Trigonal TaMnMoP3 from first principles

TaMnMoP3 was modelled from TaWMoP3 (R3; itself made from MoP by substitution) by replacing W by Mn.

How was it computed?
Structure relaxed by PBE in the program VASP. Relaxed separately: the machine-learned potential SevenNet-0.

Computing times, on virtual CPUs of a shared server
Method | k-points | One run
PBE (VASP) | 9×9×9 | 3.6 min on 6 CPUs
r2SCAN (VASP) | 9×9×9 | 6.4 min on 6 CPUs
SevenNet-0 | n/a | under 1 s on 1 CPU
One run is the wall time to compute the 6-atom cell from scratch, at fixed geometry with those k-points, plus any analysis of its bands, orbitals and charges, which differs between methods.

The formation energy's elemental references include antiferromagnetic fcc Mn and orthorhombic P. The plasma energy is the unscreened one, from the bands' slopes on the Fermi surface, which was sampled on a fine grid of its own, and not on the k-mesh. It is not the plasmon's energy, which is shifted by transitions between bands. Among metals that have been measured, Drude fits to optical data mostly come within 10% of such values for simple and noble metals. They are up to about 40% lower for transition metals and their compounds, and lower still for strongly correlated ones. The mean over directions is a root mean square. Spin-orbit coupling can matter with Ta: in tests on metals with 5d elements, it lowered the plasma energy by 5% typically and 17% at most. Bulk TaMnMoP3 was computed with parallel spins. At its relaxed geometry under PBE, one antiparallel start ends within 15 meV per magnetic atom, so the true order is left open.

What does the calculation predict?
Formation energy (eV/atom): PBE gives −0.594, SevenNet-0 gives −0.644
Spin moment per atom (μB): PBE gives 0.13
Volume per atom (Å³): PBE gives 14.33, SevenNet-0 gives 13.82
Drude plasma energy (mean over directions), in eV: PBE gives 3.32

It has no band gap in PBE, and the states at the Fermi level are mainly Mn d and Mo d. r2SCAN in the program VASP disagrees on the spin moment per atom, giving 0.46 μB.

What is known of its stability?
At 0 K, SevenNet-0 finds no imaginary vibration in a supercell of 48 atoms.

Where are the atoms?
The crystal is trigonal (R3). Its primitive cell in POSCAR format:
TaMnMoP3
1.0
2.7932 1.6126 3.1818
-2.7932 1.6126 3.1818
0 -3.2253 3.1818
P Mo Ta Mn
3 1 1 1
Direct
0.485 0.1769 0.8389
0.8389 0.485 0.1769
0.1769 0.8389 0.485
0.9972 0.9972 0.9972
0.669 0.669 0.669
0.333 0.333 0.333